Relaxed structures: CdZn2Te3

One point defect at a time was put into CdZn2Te3: Zn vacancy (site 4 of 4); Cd vacancy (site 1 of 2); Te vacancy (site 2 of 6). The perfect cell has 36 atoms. Its lattice was held, and the atoms relaxed.

CdZn2Te3 (P3m1), relaxed in r2SCAN+rVV10:
{"group": "P3m1", "cell": {"a": 4.39, "c": 21.707}, "sites": [["Cd", "1a", 0, 0, 0.2452], ["Cd", "1b", "1/3", "2/3", 0.4259], ["Te", "1a", 0, 0, 0.3739], ["Te", "1a", 0, 0, 0.8746], ["Te", "1b", "1/3", "2/3", 0.0344], ["Te", "1b", "1/3", "2/3", 0.5551], ["Te", "1c", "2/3", "1/3", 0.1936], ["Te", "1c", "2/3", "1/3", 0.7149], ["Zn", "1a", 0, 0, 0.7533], ["Zn", "1b", "1/3", "2/3", 0.913], ["Zn", "1c", "2/3", "1/3", 0.0725], ["Zn", "1c", "2/3", "1/3", 0.5935]]}

A neutral Zn vacancy (site 4 of 4) in CdZn2Te3 (P3m1), 36-atom cell, spin-polarized, relaxed in r2SCAN:
{"group": "P31m", "cell": {"a": 7.651, "c": 21.812}, "sites": [["Cd", "3c", 0, 0.3332, 0.4248], ["Cd", "3c", 0, 0.6831, 0.2418], ["Te", "1a", 0, 0, 0.1798], ["Te", "1a", 0, 0, 0.7157], ["Te", "2b", "1/3", "2/3", 0.1937], ["Te", "2b", "1/3", "2/3", 0.7158], ["Te", "3c", 0, 0.3286, 0.0373], ["Te", "3c", 0, 0.3336, 0.5548], ["Te", "3c", 0, 0.6672, 0.3723], ["Te", "3c", 0, 0.6679, 0.8766], ["Zn", "1a", 0, 0, 0.5939], ["Zn", "2b", "1/3", "2/3", 0.0699], ["Zn", "2b", "1/3", "2/3", 0.5941], ["Zn", "3c", 0, 0.335, 0.9174], ["Zn", "3c", 0, 0.6667, 0.7553]]}

A neutral Zn vacancy (site 4 of 4) in CdZn2Te3 (P3m1), 36-atom cell, spin-polarized, relaxed in PBEsol:
{"group": "P31m", "cell": {"a": 7.588, "c": 21.599}, "sites": [["Cd", "3c", 0, 0.3335, 0.5761], ["Cd", "3c", 0, 0.6867, 0.7592], ["Te", "1a", 0, 0, 0.284], ["Te", "1a", 0, 0, 0.8251], ["Te", "2b", "1/3", "2/3", 0.2839], ["Te", "2b", "1/3", "2/3", 0.8062], ["Te", "3c", 0, 0.3229, 0.9606], ["Te", "3c", 0, 0.3337, 0.4458], ["Te", "3c", 0, 0.6673, 0.1222], ["Te", "3c", 0, 0.6678, 0.6287], ["Zn", "1a", 0, 0, 0.4064], ["Zn", "2b", "1/3", "2/3", 0.4062], ["Zn", "2b", "1/3", "2/3", 0.9302], ["Zn", "3c", 0, 0.3344, 0.0813], ["Zn", "3c", 0, 0.6666, 0.2441]]}

A neutral Zn vacancy (site 4 of 4) in CdZn2Te3 (P3m1), 36-atom cell, spin-polarized, relaxed in r2SCAN+rVV10:
{"group": "P31m", "cell": {"a": 7.604, "c": 21.707}, "sites": [["Cd", "3c", 0, 0.3332, 0.4248], ["Cd", "3c", 0, 0.6857, 0.2414], ["Te", "1a", 0, 0, 0.1768], ["Te", "1a", 0, 0, 0.7159], ["Te", "2b", "1/3", "2/3", 0.1936], ["Te", "2b", "1/3", "2/3", 0.716], ["Te", "3c", 0, 0.3248, 0.038], ["Te", "3c", 0, 0.3336, 0.5547], ["Te", "3c", 0, 0.6674, 0.3717], ["Te", "3c", 0, 0.6675, 0.877], ["Zn", "1a", 0, 0, 0.594], ["Zn", "2b", "1/3", "2/3", 0.0698], ["Zn", "2b", "1/3", "2/3", 0.5942], ["Zn", "3c", 0, 0.3345, 0.9179], ["Zn", "3c", 0, 0.6665, 0.7556]]}

A neutral Cd vacancy (site 1 of 2) in CdZn2Te3 (P3m1), 36-atom cell, relaxed in r2SCAN:
{"group": "P31m", "cell": {"a": 7.651, "c": 21.812}, "sites": [["Cd", "2b", "1/3", "2/3", 0.4184], ["Cd", "3c", 0, 0.3346, 0.2525], ["Te", "1a", 0, 0, 0.0359], ["Te", "1a", 0, 0, 0.5479], ["Te", "2b", "1/3", "2/3", 0.0356], ["Te", "2b", "1/3", "2/3", 0.5516], ["Te", "3c", 0, 0.2935, 0.3798], ["Te", "3c", 0, 0.3335, 0.8739], ["Te", "3c", 0, 0.6667, 0.1971], ["Te", "3c", 0, 0.6671, 0.7123], ["Zn", "1a", 0, 0, 0.9133], ["Zn", "2b", "1/3", "2/3", 0.9132], ["Zn", "3c", 0, 0.3333, 0.7507], ["Zn", "3c", 0, 0.6661, 0.0756], ["Zn", "3c", 0, 0.6737, 0.588]]}

A neutral Cd vacancy (site 1 of 2) in CdZn2Te3 (P3m1), 36-atom cell, relaxed in PBEsol:
{"group": "P31m", "cell": {"a": 7.588, "c": 21.599}, "sites": [["Cd", "2b", "1/3", "2/3", 0.5831], ["Cd", "3c", 0, 0.3334, 0.7459], ["Te", "1a", 0, 0, 0.4557], ["Te", "1a", 0, 0, 0.9634], ["Te", "2b", "1/3", "2/3", 0.4494], ["Te", "2b", "1/3", "2/3", 0.9639], ["Te", "3c", 0, 0.2863, 0.6183], ["Te", "3c", 0, 0.3334, 0.1264], ["Te", "3c", 0, 0.6658, 0.8015], ["Te", "3c", 0, 0.6673, 0.2888], ["Zn", "1a", 0, 0, 0.0865], ["Zn", "2b", "1/3", "2/3", 0.0868], ["Zn", "3c", 0, 0.3335, 0.25], ["Zn", "3c", 0, 0.6659, 0.9235], ["Zn", "3c", 0, 0.6746, 0.4134]]}

A neutral Cd vacancy (site 1 of 2) in CdZn2Te3 (P3m1), 36-atom cell, relaxed in r2SCAN+rVV10:
{"group": "P31m", "cell": {"a": 7.604, "c": 21.707}, "sites": [["Cd", "2b", "1/3", "2/3", 0.4187], ["Cd", "3c", 0, 0.3346, 0.2535], ["Te", "1a", 0, 0, 0.036], ["Te", "1a", 0, 0, 0.5454], ["Te", "2b", "1/3", "2/3", 0.0356], ["Te", "2b", "1/3", "2/3", 0.5516], ["Te", "3c", 0, 0.2901, 0.3807], ["Te", "3c", 0, 0.3334, 0.8737], ["Te", "3c", 0, 0.6667, 0.1973], ["Te", "3c", 0, 0.6672, 0.7118], ["Zn", "1a", 0, 0, 0.9133], ["Zn", "2b", "1/3", "2/3", 0.913], ["Zn", "3c", 0, 0.3334, 0.7504], ["Zn", "3c", 0, 0.6659, 0.0756], ["Zn", "3c", 0, 0.6753, 0.5876]]}

A neutral Te vacancy (site 2 of 6) in CdZn2Te3 (P3m1), 36-atom cell, relaxed in r2SCAN:
35
Lattice="6.6264 -3.8257 0 0 -7.6515 0 0 0 -21.8121" pbc="T T T"
Zn 2.237 -6.494 -19.908
Zn 0.113 -2.521 -19.908
Zn 4.685 -2.708 -19.802
Te 4.532 -7.727 -19.125
Te 2.329 -3.892 -19.125
Te 0.204 -0.121 -18.759
Zn 5.002 -7.358 -16.627
Zn 2.245 -4.483 -16.627
Zn 0.61 -0.355 -15.685
Te 0.027 -5.164 -15.513
Te 4.483 -5.098 -15.513
Zn 1.701 -0.985 -13.514
Zn 6.402 -8.757 -12.848
Zn 4.156 -4.996 -12.848
Te 4.051 -2.342 -12.36
Te 1.953 -6.28 -12.097
Te 6.413 -6.208 -12.097
Cd 4.208 -2.433 -9.517
Cd 2.05 -6.332 -9.272
Cd 6.506 -6.266 -9.272
Te 4.293 -7.604 -8.199
Te 2.102 -3.746 -8.199
Te 6.402 -3.699 -8.197
Cd 4.409 -7.666 -5.382
Cd 2.214 -3.816 -5.382
Cd 6.601 -3.814 -5.376
Te 0.005 -5.094 -4.229
Te 4.411 -5.114 -4.229
Te 2.201 -1.274 -4.23
Zn 0.06 -5.146 -1.582
Zn 4.484 -5.135 -1.582
Zn 2.293 -1.327 -1.579
Te 2.273 -6.431 -0.739
Te 0.076 -2.584 -0.739
Te 4.514 -2.609 -0.675

A neutral Te vacancy (site 2 of 6) in CdZn2Te3 (P3m1), 36-atom cell, relaxed in PBEsol:
35
Lattice="6.5715 -3.7941 0 0 -7.5881 0 0 0 -21.5992" pbc="T T T"
Zn 2.212 -6.437 -19.702
Zn 0.107 -2.496 -19.702
Zn 4.644 -2.684 -19.594
Te 4.489 -7.662 -18.942
Te 2.306 -3.855 -18.942
Te 0.2 -0.119 -18.541
Zn 4.955 -7.302 -16.451
Zn 2.227 -4.439 -16.451
Zn 0.634 -0.369 -15.56
Te 0.022 -5.157 -15.359
Te 4.474 -5.033 -15.359
Zn 1.718 -0.995 -13.387
Zn 6.352 -8.687 -12.721
Zn 4.125 -4.956 -12.721
Te 4.012 -2.32 -12.241
Te 1.941 -6.243 -11.987
Te 6.374 -6.153 -11.987
Cd 4.173 -2.412 -9.424
Cd 2.04 -6.289 -9.188
Cd 6.463 -6.215 -9.188
Te 4.267 -7.541 -8.126
Te 2.09 -3.724 -8.126
Te 6.349 -3.669 -8.125
Cd 4.363 -7.598 -5.334
Cd 2.187 -3.778 -5.334
Cd 6.535 -3.776 -5.329
Te 6.567 -8.839 -4.194
Te 4.364 -5.067 -4.194
Te 2.172 -1.257 -4.195
Zn 0.052 -5.097 -1.565
Zn 4.437 -5.089 -1.565
Zn 2.27 -1.313 -1.562
Te 2.245 -6.374 -0.729
Te 0.068 -2.556 -0.729
Te 4.47 -2.584 -0.663

A neutral Te vacancy (site 2 of 6) in CdZn2Te3 (P3m1), 36-atom cell, relaxed in r2SCAN+rVV10:
35
Lattice="6.5851 -3.8019 0 0 -7.6038 0 0 0 -21.7068" pbc="T T T"
Zn 2.219 -6.445 -19.801
Zn 0.104 -2.505 -19.801
Zn 4.648 -2.686 -19.692
Te 4.492 -7.677 -19.021
Te 2.307 -3.858 -19.021
Te 0.2 -0.118 -18.648
Zn 4.937 -7.322 -16.522
Zn 2.222 -4.421 -16.522
Zn 0.637 -0.371 -15.669
Te 0.015 -5.15 -15.435
Te 4.465 -5.046 -15.435
Zn 1.722 -0.997 -13.498
Zn 6.367 -8.704 -12.783
Zn 4.134 -4.969 -12.783
Te 4.02 -2.324 -12.313
Te 1.945 -6.261 -12.052
Te 6.393 -6.162 -12.052
Cd 4.176 -2.414 -9.488
Cd 2.038 -6.301 -9.242
Cd 6.473 -6.223 -9.242
Te 4.271 -7.556 -8.162
Te 2.091 -3.728 -8.162
Te 6.355 -3.672 -8.159
Cd 4.385 -7.62 -5.362
Cd 2.204 -3.794 -5.362
Cd 6.564 -3.793 -5.354
Te 0.007 -5.063 -4.202
Te 4.385 -5.083 -4.202
Te 2.19 -1.268 -4.201
Zn 0.056 -5.11 -1.568
Zn 4.451 -5.102 -1.568
Zn 2.279 -1.319 -1.562
Te 2.253 -6.388 -0.725
Te 0.07 -2.564 -0.725
Te 4.484 -2.592 -0.659
